Crystal record: Nb2Si2CGe3 (Cmm2)

Nb2Si2CGe3 was built from Sn2Si2CGe3 (Cmm2; itself made from SiGe by substitution) by replacing Sn by Pb, then replacing Pb by Nb.

We optimised the atoms and lattice with plane-wave LDA in VASP, keeping the symmetry. We then ran r2SCAN+rVV10 (VASP) on the result.

Computing times, on virtual CPUs of a shared server
Method | k-points | One run
LDA (VASP) | 5×5×6 | 3 min on 8 CPUs
r2SCAN+rVV10 (VASP) | 5×5×6 | 5.2 min on 12 CPUs
One run is the wall time to compute the 16-atom cell from scratch, at fixed geometry with those k-points, plus any analysis of its bands, orbitals and charges, which differs between methods.

An atom moved by 1.3 Å as the cell relaxed, so its bonds may not be those that it was built with. A machine-learned potential finds that this structure, once disturbed, distorts and gains at least 13 meV per atom. The density of states is a broadened average over interpolated bands, and can be 20% or more from the value at the Fermi level itself. The formation energy's elemental references include diamond-cubic C.

{"space_group": "Cmm2 (No. 35)", "abc_angstrom": [7.478, 14.673, 4.695], "angles": [90, 90, 90], "sites": [["C", "2a", 0, 0, 0.7787], ["C", "2b", 0, 0.5, 0.5162], ["Si", "4c", 0.25, 0.25, 0.1292], ["Si", "4e", 0, 0.1253, 0.7936], ["Ge", "8f", 0.1636, 0.0938, 0.2873], ["Ge", "4e", 0, 0.2978, 0.7756], ["Nb", "4d", 0.2768, 0, 0.7912], ["Nb", "4e", 0, 0.383, 0.2885]]}

Property | LDA | r2SCAN+rVV10
Formation energy (eV/atom) | 0.226 | n/a
Volume per atom (Å³) | 16.10 | n/a
Density of states within 0.4 eV of E_F (states/eV per atom) | 0.42 | 0.37

It has no band gap in LDA. The machine-learned potential PET-MAD-S 1.6 has no result, as it relaxes the crystal to another structure.

In LDA it is unstable against its elements.